Relaxed structures: GaN

Films of GaN with (001) faces were cut to different thicknesses. Each has the bulk's composition, and bare surfaces. The in-plane lattice was held at the bulk's, and all atoms relaxed.

The (001) surface of GaN (Fm-3m), 6.3 Å film, relaxed in PBEsol (VASP):
6
Lattice="2.9859 0 0 0 2.9859 0 0 0 17.2228" pbc="T T F"
N 0 0 6.494
Ga 1.493 1.493 6.545
Ga 0 0 8.611
N 1.493 1.493 8.611
N 0 0 10.728
Ga 1.493 1.493 10.677

The (001) surface of GaN (Fm-3m), 8.4 Å film, relaxed in PBEsol (VASP):
8
Lattice="2.9859 0 0 0 2.9859 0 0 0 19.3342" pbc="T T F"
N 0 0 6.491
Ga 1.493 1.493 6.55
Ga 0 0 8.599
N 1.493 1.493 8.617
N 0 0 10.717
Ga 1.493 1.493 10.735
Ga 0 0 12.785
N 1.493 1.493 12.843

The (001) surface of GaN (Fm-3m), 10.6 Å film, relaxed in PBEsol (VASP):
10
Lattice="2.9859 0 0 0 2.9859 0 0 0 21.4457" pbc="T T F"
N 0 0 6.49
Ga 1.493 1.493 6.545
Ga 0 0 8.6
N 1.493 1.493 8.614
N 0 0 10.723
Ga 1.493 1.493 10.723
Ga 0 0 12.846
N 1.493 1.493 12.832
Ga 1.493 1.493 14.901
N 0 0 14.956

The (001) surface of GaN (Fm-3m), 12.7 Å film, relaxed in PBEsol (VASP):
12
Lattice="2.9859 0 0 0 2.9859 0 0 0 23.5571" pbc="T T F"
N 0 0 6.491
Ga 1.493 1.493 6.549
Ga 0 0 8.599
N 1.493 1.493 8.614
N 0 0 10.721
Ga 1.493 1.493 10.725
Ga 0 0 12.832
N 1.493 1.493 12.836
N 0 0 14.943
Ga 1.493 1.493 14.958
Ga 0 0 17.008
N 1.493 1.493 17.066
